Computed properties of Nb3O8 (Cmmm)

Nb3O8 was built from W3O8 (Cm) by replacing W by Nb.

VASP relaxed the cell in PBE, with PBE PAW potentials (O, Nb_sv), a 520 eV cutoff, Gaussian smearing of 0.1 eV. A copy was also relaxed with the machine-learned potential PET-OMat-S.

Computing times, on virtual CPUs of a shared server
Method | k-points | One run
PBE (VASP) | 5×5×8 | 4.2 min on 1 CPU
r2SCAN (VASP) | 5×5×8 | 5.7 min on 2 CPUs
PET-OMat-S | n/a | under 1 s on 1 CPU
One run is the wall time to compute the 11-atom cell from scratch, at fixed geometry with those k-points, plus any analysis of its bands, orbitals and charges, which differs between methods.

A machine-learned potential finds that this structure, once disturbed, distorts and gains at least 8 meV per atom. The density of states is a broadened average over interpolated bands, and can be 20% or more from the value at the Fermi level itself. The orbitals' densities at the program's own Fermi level add up to more than the PBE density of states. Two such values in three are over 10% too low, and some by half.

Formation energy (eV/atom): PBE gives −2.471
Volume per atom (Å³): PBE gives 12.40, PET-OMat-S gives 12.74
Density of states within 0.4 eV of E_F (states/eV per atom): PBE gives 0.41

It has no band gap in PBE, and the states at the Fermi level are mainly O p.

At 0 K, PET-OMat-S finds it unstable, with imaginary vibration at the zone centre (down to 188i cm⁻¹).

The crystal is orthorhombic (Cmmm). Its primitive cell in extended XYZ format, in Å:
11
Lattice="-2.6715 5.6327 0 6.234 -0.0237 0 0 0 -3.8917" pbc="T T T"
O 1.596 5.352 0
O 1.967 0.257 0
O 4.166 3.72 0
O -0.603 1.889 0
O 1.781 2.805 0
O 0 0 -1.946
O 3.546 1.684 -1.946
O 0.017 3.925 -1.946
Nb 0.138 3.849 0
Nb 3.425 1.76 0
Nb 0 0 0